Relaxed structures: Y12In3Al

In Y12In3Al, one In atom in 6 (site 2 of 2) was replaced by Zn, Sn or Tl. All runs used one cell of 32 atoms, in which the atoms and the lattice relaxed.

Y12In3Al (P4/mmm), relaxed in r2SCAN:
{"group": "P4/mmm", "cell": {"a": 4.842, "c": 19.377}, "sites": [["Al", "1d", 0.5, 0.5, 0.5], ["In", "1c", 0.5, 0.5, 0], ["In", "2h", 0.5, 0.5, 0.2517], ["Y", "1a", 0, 0, 0], ["Y", "1b", 0, 0, 0.5], ["Y", "2g", 0, 0, 0.2522], ["Y", "4i", 0, 0.5, 0.1259], ["Y", "4i", 0, 0.5, 0.379]]}

Y12In3Al (P4/mmm), relaxed in PBEsol:
{"group": "P4/mmm", "cell": {"a": 4.766, "c": 19.052}, "sites": [["Al", "1d", 0.5, 0.5, 0.5], ["In", "1c", 0.5, 0.5, 0], ["In", "2h", 0.5, 0.5, 0.2515], ["Y", "1a", 0, 0, 0], ["Y", "1b", 0, 0, 0.5], ["Y", "2g", 0, 0, 0.2519], ["Y", "4i", 0, 0.5, 0.1258], ["Y", "4i", 0, 0.5, 0.3785]]}

Y12In3Al (P4/mmm), relaxed in r2SCAN+rVV10:
{"group": "P4/mmm", "cell": {"a": 4.819, "c": 19.291}, "sites": [["Al", "1d", 0.5, 0.5, 0.5], ["In", "1c", 0.5, 0.5, 0], ["In", "2h", 0.5, 0.5, 0.2516], ["Y", "1a", 0, 0, 0], ["Y", "1b", 0, 0, 0.5], ["Y", "2g", 0, 0, 0.252], ["Y", "4i", 0, 0.5, 0.1258], ["Y", "4i", 0, 0.5, 0.3788]]}

Zn substituting for In (site 2 of 2) in Y12In3Al (P4/mmm), 1 in 6, relaxed in r2SCAN:
{"group": "I4mm", "cell": {"a": 6.834, "c": 38.648}, "sites": [["Al", "2a", 0, 0, 0.2493], ["Al", "2a", 0, 0, 0.7493], ["In", "2a", 0, 0, 0.0007], ["In", "2a", 0, 0, 0.3742], ["In", "2a", 0, 0, 0.5008], ["In", "2a", 0, 0, 0.6258], ["In", "2a", 0, 0, 0.8741], ["Y", "4b", 0, 0.5, 0.0006], ["Y", "4b", 0, 0.5, 0.1261], ["Y", "4b", 0, 0.5, 0.2494], ["Y", "4b", 0, 0.5, 0.3739], ["Y", "8c", 0.2477, 0.2477, 0.0639], ["Y", "8c", 0.248, 0.248, 0.1886], ["Y", "8c", 0.2498, 0.2498, 0.9373], ["Y", "8c", 0.2499, 0.2499, 0.3103], ["Zn", "2a", 0, 0, 0.1254]]}

Zn substituting for In (site 2 of 2) in Y12In3Al (P4/mmm), 1 in 6, relaxed in PBEsol:
{"group": "I4mm", "cell": {"a": 6.727, "c": 38.001}, "sites": [["Al", "2a", 0, 0, 0.2494], ["Al", "2a", 0, 0, 0.7492], ["In", "2a", 0, 0, 0.0006], ["In", "2a", 0, 0, 0.3743], ["In", "2a", 0, 0, 0.5008], ["In", "2a", 0, 0, 0.6257], ["In", "2a", 0, 0, 0.8742], ["Y", "4b", 0, 0.5, 0.0006], ["Y", "4b", 0, 0.5, 0.126], ["Y", "4b", 0, 0.5, 0.2494], ["Y", "4b", 0, 0.5, 0.3741], ["Y", "8c", 0.248, 0.248, 0.0638], ["Y", "8c", 0.2483, 0.2483, 0.1883], ["Y", "8c", 0.2499, 0.2499, 0.9373], ["Y", "8c", 0.2499, 0.2499, 0.3106], ["Zn", "2a", 0, 0, 0.1254]]}

Zn substituting for In (site 2 of 2) in Y12In3Al (P4/mmm), 1 in 6, relaxed in r2SCAN+rVV10:
{"group": "I4mm", "cell": {"a": 6.802, "c": 38.469}, "sites": [["Al", "2a", 0, 0, 0.2493], ["Al", "2a", 0, 0, 0.7493], ["In", "2a", 0, 0, 0.0006], ["In", "2a", 0, 0, 0.3743], ["In", "2a", 0, 0, 0.5008], ["In", "2a", 0, 0, 0.6258], ["In", "2a", 0, 0, 0.8742], ["Y", "4b", 0, 0.5, 0.0006], ["Y", "4b", 0, 0.5, 0.126], ["Y", "4b", 0, 0.5, 0.2494], ["Y", "4b", 0, 0.5, 0.374], ["Y", "8c", 0.2476, 0.2476, 0.0639], ["Y", "8c", 0.248, 0.248, 0.1885], ["Y", "8c", 0.2498, 0.2498, 0.9373], ["Y", "8c", 0.2499, 0.2499, 0.3104], ["Zn", "2a", 0, 0, 0.1254]]}

Sn substituting for In (site 2 of 2) in Y12In3Al (P4/mmm), 1 in 6, relaxed in r2SCAN:
{"group": "I4mm", "cell": {"a": 6.84, "c": 38.736}, "sites": [["Al", "2a", 0, 0, 0.2501], ["Al", "2a", 0, 0, 0.7499], ["In", "2a", 0, 0, 0.3741], ["In", "2a", 0, 0, 0.5001], ["In", "2a", 0, 0, 0.6258], ["In", "2a", 0, 0, 0.8742], ["In", "2a", 0, 0, 0.9999], ["Sn", "2a", 0, 0, 0.1258], ["Y", "4b", 0, 0.5, 0.0003], ["Y", "4b", 0, 0.5, 0.1261], ["Y", "4b", 0, 0.5, 0.2497], ["Y", "4b", 0, 0.5, 0.3739], ["Y", "8c", 0.2493, 0.2493, 0.0634], ["Y", "8c", 0.2494, 0.2494, 0.1891], ["Y", "8c", 0.2498, 0.2498, 0.9372], ["Y", "8c", 0.2498, 0.2498, 0.3103]]}

Sn substituting for In (site 2 of 2) in Y12In3Al (P4/mmm), 1 in 6, relaxed in PBEsol:
{"group": "I4mm", "cell": {"a": 6.733, "c": 38.093}, "sites": [["Al", "2a", 0, 0, 0.2502], ["Al", "2a", 0, 0, 0.7499], ["In", "2a", 0, 0, 0.3742], ["In", "2a", 0, 0, 0.5001], ["In", "2a", 0, 0, 0.6258], ["In", "2a", 0, 0, 0.8743], ["In", "2a", 0, 0, 0.9999], ["Sn", "2a", 0, 0, 0.1258], ["Y", "4b", 0, 0.5, 0.0003], ["Y", "4b", 0, 0.5, 0.1259], ["Y", "4b", 0, 0.5, 0.2497], ["Y", "4b", 0, 0.5, 0.3741], ["Y", "8c", 0.2494, 0.2494, 0.1889], ["Y", "8c", 0.2494, 0.2494, 0.0633], ["Y", "8c", 0.2499, 0.2499, 0.9373], ["Y", "8c", 0.2499, 0.2499, 0.3106]]}

Sn substituting for In (site 2 of 2) in Y12In3Al (P4/mmm), 1 in 6, relaxed in r2SCAN+rVV10:
{"group": "I4mm", "cell": {"a": 6.808, "c": 38.558}, "sites": [["Al", "2a", 0, 0, 0.2501], ["Al", "2a", 0, 0, 0.7499], ["In", "2a", 0, 0, 0.3742], ["In", "2a", 0, 0, 0.5001], ["In", "2a", 0, 0, 0.6258], ["In", "2a", 0, 0, 0.8742], ["In", "2a", 0, 0, 0.9999], ["Sn", "2a", 0, 0, 0.1258], ["Y", "4b", 0, 0.5, 0.0003], ["Y", "4b", 0, 0.5, 0.126], ["Y", "4b", 0, 0.5, 0.2497], ["Y", "4b", 0, 0.5, 0.374], ["Y", "8c", 0.2493, 0.2493, 0.0633], ["Y", "8c", 0.2493, 0.2493, 0.189], ["Y", "8c", 0.2498, 0.2498, 0.9372], ["Y", "8c", 0.2498, 0.2498, 0.3105]]}

Tl substituting for In (site 2 of 2) in Y12In3Al (P4/mmm), 1 in 6, relaxed in r2SCAN:
{"group": "I4mm", "cell": {"a": 6.846, "c": 38.77}, "sites": [["Al", "2a", 0, 0, 0.25], ["Al", "2a", 0, 0, 0.7499], ["In", "2a", 0, 0, 0], ["In", "2a", 0, 0, 0.3741], ["In", "2a", 0, 0, 0.5], ["In", "2a", 0, 0, 0.6258], ["In", "2a", 0, 0, 0.8742], ["Tl", "2a", 0, 0, 0.1258], ["Y", "4b", 0, 0.5, 0.1261], ["Y", "4b", 0, 0.5, 0.25], ["Y", "4b", 0, 0.5, 0.3739], ["Y", "4b", 0, 0.5, 0.5], ["Y", "8c", 0.2488, 0.2488, 0.5628], ["Y", "8c", 0.2489, 0.2489, 0.6896], ["Y", "8c", 0.2498, 0.2498, 0.4371], ["Y", "8c", 0.2499, 0.2499, 0.8105]]}

Tl substituting for In (site 2 of 2) in Y12In3Al (P4/mmm), 1 in 6, relaxed in PBEsol:
{"group": "I4mm", "cell": {"a": 6.74, "c": 38.114}, "sites": [["Al", "2a", 0, 0, 0.25], ["Al", "2a", 0, 0, 0.75], ["In", "2a", 0, 0, 0], ["In", "2a", 0, 0, 0.3742], ["In", "2a", 0, 0, 0.5], ["In", "2a", 0, 0, 0.6257], ["In", "2a", 0, 0, 0.8743], ["Tl", "2a", 0, 0, 0.1257], ["Y", "4b", 0, 0.5, 0.1259], ["Y", "4b", 0, 0.5, 0.25], ["Y", "4b", 0, 0.5, 0.3741], ["Y", "4b", 0, 0.5, 0.5], ["Y", "8c", 0.2493, 0.2493, 0.5627], ["Y", "8c", 0.2493, 0.2493, 0.6894], ["Y", "8c", 0.2499, 0.2499, 0.4371], ["Y", "8c", 0.2499, 0.2499, 0.8108]]}

Tl substituting for In (site 2 of 2) in Y12In3Al (P4/mmm), 1 in 6, relaxed in r2SCAN+rVV10:
{"group": "I4mm", "cell": {"a": 6.813, "c": 38.586}, "sites": [["Al", "2a", 0, 0, 0.25], ["Al", "2a", 0, 0, 0.7499], ["In", "2a", 0, 0, 0], ["In", "2a", 0, 0, 0.3742], ["In", "2a", 0, 0, 0.5], ["In", "2a", 0, 0, 0.6258], ["In", "2a", 0, 0, 0.8742], ["Tl", "2a", 0, 0, 0.1258], ["Y", "4b", 0, 0.5, 0], ["Y", "4b", 0, 0.5, 0.126], ["Y", "4b", 0, 0.5, 0.25], ["Y", "4b", 0, 0.5, 0.374], ["Y", "8c", 0.2489, 0.2489, 0.5628], ["Y", "8c", 0.249, 0.249, 0.6895], ["Y", "8c", 0.2498, 0.2498, 0.4371], ["Y", "8c", 0.2499, 0.2499, 0.8106]]}
